Relaxed structures: ZnAlGaSe4

In ZnAlGaSe4, every Zn atom was replaced by Ca, Cu or Hg. Each began in the structure of ZnAlGaSe4, and the atoms and the lattice relaxed within its symmetry.

CaAlGaSe4 (I-4), unstable to distortion according to a learned potential, relaxed in r2SCAN:
{"group": "I-4", "cell": {"a": 6.581, "c": 8.692}, "sites": [["Al", "2b", 0, 0, 0.5], ["Ca", "2a", 0, 0, 0], ["Ga", "2d", 0, 0.5, 0.75], ["Se", "8g", 0.2045, 0.7731, 0.6476]]}

CuAlGaSe4 (I-4), relaxed in r2SCAN:
{"group": "I-4", "cell": {"a": 5.508, "c": 10.814}, "sites": [["Al", "2b", 0, 0, 0.5], ["Cu", "2a", 0, 0, 0], ["Ga", "2d", 0, 0.5, 0.75], ["Se", "8g", 0.2375, 0.7391, 0.1292]]}
